Relaxed structures: GeSiO4

In GeSiO4, one Ge atom in 4 was replaced by Fe, Ga or Sn. All runs used one cell of 24 atoms, in which the atoms and the lattice relaxed.

Fe substituting for Ge in GeSiO4 (Cmmm), 1 in 4, spin-polarized, relaxed in PBE (VASP):
{"group": "Immm", "cell": {"a": 6.104, "b": 6.173, "c": 11.205}, "sites": [["Fe", "2d", 0, 0.5, 0], ["Ge", "2b", 0, 0.5, 0.5], ["Ge", "4j", 0, 0.5, 0.2487], ["O", "4g", 0, 0.1862, 0], ["O", "4h", 0, 0.1855, 0.5], ["O", "8l", 0, 0.1849, 0.2505], ["O", "8m", 0.2025, 0.5, 0.1242], ["O", "8m", 0.2035, 0.5, 0.3749], ["Si", "4i", 0, 0, 0.1259], ["Si", "4i", 0, 0, 0.3761]]}

Sn substituting for Ge in GeSiO4 (Cmmm), 1 in 4, relaxed in PBE (VASP):
{"group": "Immm", "cell": {"a": 6.176, "b": 6.297, "c": 11.377}, "sites": [["Ge", "2b", 0, 0.5, 0.5], ["Ge", "4j", 0, 0.5, 0.2537], ["O", "4g", 0, 0.1761, 0], ["O", "4h", 0, 0.1823, 0.5], ["O", "8l", 0, 0.185, 0.247], ["O", "8m", 0.2015, 0.5, 0.3765], ["O", "8m", 0.2113, 0.5, 0.1345], ["Si", "4i", 0, 0, 0.1252], ["Si", "4i", 0, 0, 0.3717], ["Sn", "2d", 0, 0.5, 0]]}
